Crystal record: BeAg2I4 (I-42m)

The starting structure is a calculated one, made by putting other elements into a structure from the Materials Project or the Crystallography Open Database and relaxing it with the learned potential PET-OMat.

We optimised the atoms and lattice with plane-wave r2SCAN in our DFT code, keeping the symmetry. We then ran the hybrid HSE06 (VASP) on the result. For comparison we relaxed it with PBEsol (our DFT code).

Computing times, on virtual CPUs of a shared AMD EPYC server
Method | k-points | One run
r2SCAN (our DFT code) | 5×5×5 | 54 s on 1 CPU
PBEsol (our DFT code) | 5×5×5 | 30 s on 1 CPU
rSCAN (VASP) | 5×5×5 | not given
CAM-B3LYP (VASP) | 3×3×3 | not given
HSE06 (VASP) | 3×3×3 | not given
HSE06+BSE (VASP) | 6×6×6 | not given
One run is the wall time to compute the 7-atom cell from scratch, at fixed geometry with those k-points, plus any analysis of its bands, orbitals and charges, which differs between methods. The time of a method with +BSE in its name includes its semilocal bands and screening, but not the run whose gap it borrows.

Spin-orbit coupling is left out of the properties listed below, though the crystal holds I. The formation energy's elemental references include the I2 molecule.

The crystal is tetragonal (I-42m). Its primitive cell in POSCAR format:
BeAg2I4
1.0
-3.2602 3.2602 5.8388
3.2602 -3.2602 5.8388
3.2602 3.2602 -5.8388
Be Ag I
1 2 4
Direct
0 0 0
0.25 0.75 0.5
0.75 0.25 0.5
0.885 0.3335 0
0.6665 0.6665 0.5515
0.3335 0.885 0
0.115 0.115 0.4485

At 0 K, r2SCAN finds no imaginary vibration at the zone centre.

Property | r2SCAN | HSE06 | PBEsol
Band gap (eV) | 2.98 | 3.59 | 2.37
Formation energy (eV/atom) | −0.597 | n/a | −0.532
Volume per atom (Å³) | 35.46 | n/a | 33.37
Mean static permittivity | 6.2 | n/a | 6.4
Bulk modulus (GPa) | n/a | n/a | 18

In r2SCAN the gap is direct; the valence edge is mainly I p and Ag d. CAM-B3LYP typically makes a semiconductor's gap 2.5 eV too wide. The hybrid CAM-B3LYP in the program VASP disagrees on the band gap, giving 6.25 eV. M11-L in the program VASP has no result, as it failed a test of convergence. Excitons were added by the Bethe-Salpeter equation (HSE06+BSE, in VASP), on r2SCAN bands moved rigidly to the gap of HSE06. The equation's k-mesh and limited bands can put its refractive index 5% off, or 10% near the absorption edge. HSE06's gap is often 1 to 3 eV too narrow in a wide-gap crystal, and about 1 eV in a thin film, which puts the excitons too low by as much, and an index up to 15% too high. In HSE06+BSE, the mean refractive index at 589 nm is 2.29.